Relaxed structures: Ru2Co3Ni

Films of Ru2Co3Ni with (11-20) faces were cut to different thicknesses. Each has the bulk's composition, and bare surfaces. The in-plane lattice was held at the bulk's, and all atoms relaxed.

The (11-20) surface of Ru2Co3Ni (P3m1), 3.9 Å film, spin-polarized, relaxed in PBEsol:
18
Lattice="11.9985 0 0 0 4.4802 0 0 0 15.5885" pbc="T T F"
Ru 7.054 0.7 6.556
Ru 4.944 3.78 6.557
Co 2.895 0.614 6.656
Ni 11.032 0.694 6.664
Co 0.975 3.814 6.674
Co 9.094 3.862 6.683
Ru 4.967 1.539 7.794
Co 0.996 1.552 7.794
Co 9.084 1.62 7.794
Co 2.887 2.861 7.794
Ru 7.017 2.938 7.794
Ni 11.048 2.882 7.794
Co 2.895 0.614 8.932
Ni 11.032 0.694 8.925
Co 0.975 3.814 8.915
Co 9.094 3.862 8.906
Ru 7.054 0.7 9.032
Ru 4.944 3.78 9.032

The (11-20) surface of Ru2Co3Ni (P3m1), 5.2 Å film, spin-polarized, relaxed in PBEsol:
24
Lattice="11.9985 0 0 0 4.4802 0 0 0 16.8828" pbc="T T F"
Ru 7.037 0.736 6.512
Ru 4.964 3.74 6.509
Co 2.906 0.626 6.732
Ni 11.028 0.675 6.737
Co 9.074 3.866 6.734
Co 0.988 3.828 6.767
Co 0.985 1.543 7.78
Ru 4.964 1.503 7.779
Co 9.071 1.572 7.786
Co 2.913 2.904 7.771
Ni 11.028 2.921 7.774
Ru 7.033 2.967 7.773
Co 2.913 0.664 9.111
Ru 7.033 0.727 9.11
Ni 11.028 0.681 9.109
Ru 4.964 3.743 9.103
Co 0.985 3.783 9.102
Co 9.071 3.813 9.097
Co 0.988 1.587 10.116
Co 9.074 1.626 10.149
Ni 11.028 2.915 10.146
Co 2.906 2.866 10.151
Ru 4.964 1.5 10.374
Ru 7.037 2.976 10.37

The (11-20) surface of Ru2Co3Ni (P3m1), 6.5 Å film, spin-polarized, relaxed in PBEsol:
30
Lattice="11.9985 0 0 0 4.4802 0 0 0 18.177" pbc="T T F"
Ru 7.099 0.73 6.499
Ru 4.907 3.756 6.501
Co 2.855 0.645 6.716
Co 9.13 3.833 6.738
Ni 11.05 0.717 6.754
Co 0.96 3.781 6.758
Ru 4.966 1.5 7.707
Ru 7.031 2.984 7.705
Co 9.071 1.574 7.827
Co 2.898 2.919 7.825
Co 0.997 1.535 7.854
Ni 11.033 2.921 7.859
Co 2.933 0.708 9.089
Ni 11.018 0.714 9.089
Ru 7.034 0.773 9.089
Co 0.999 3.745 9.089
Ru 4.966 3.711 9.089
Co 9.038 3.76 9.089
Co 0.997 1.535 10.323
Co 9.071 1.574 10.35
Ni 11.033 2.921 10.318
Co 2.898 2.919 10.352
Ru 4.966 1.5 10.47
Ru 7.031 2.984 10.472
Ni 11.05 0.717 11.423
Co 0.96 3.781 11.419
Co 9.13 3.833 11.439
Co 2.855 0.645 11.461
Ru 7.099 0.73 11.678
Ru 4.907 3.756 11.676

The (11-20) surface of Ru2Co3Ni (P3m1), 7.8 Å film, spin-polarized, relaxed in PBEsol:
36
Lattice="11.9985 0 0 0 4.4802 0 0 0 19.4713" pbc="T T F"
Ru 7.084 0.742 6.468
Ru 4.922 3.74 6.471
Co 2.86 0.648 6.745
Ni 11.047 0.72 6.782
Co 0.953 3.79 6.802
Co 9.13 3.835 6.765
Ru 4.97 1.499 7.709
Ru 7.031 2.985 7.711
Co 9.069 1.558 7.824
Co 2.896 2.934 7.83
Co 0.996 1.522 7.875
Ni 11.032 2.915 7.908
Ru 7.034 0.758 9.048
Ru 4.963 3.724 9.048
Co 2.924 0.723 9.124
Ni 11.02 0.727 9.132
Co 1.002 3.748 9.139
Co 9.053 3.755 9.125
Co 1.002 1.508 10.332
Co 9.053 1.515 10.347
Co 2.924 2.963 10.347
Ni 11.02 2.967 10.339
Ru 4.963 1.484 10.423
Ru 7.034 2.998 10.423
Co 2.896 0.693 11.641
Ni 11.032 0.675 11.563
Co 0.996 3.762 11.596
Co 9.069 3.798 11.647
Ru 7.031 0.745 11.76
Ru 4.97 3.739 11.763
Co 0.953 1.55 12.669
Co 9.13 1.595 12.706
Co 2.86 2.888 12.726
Ni 11.047 2.96 12.689
Ru 4.922 1.499 13
Ru 7.084 2.983 13.003
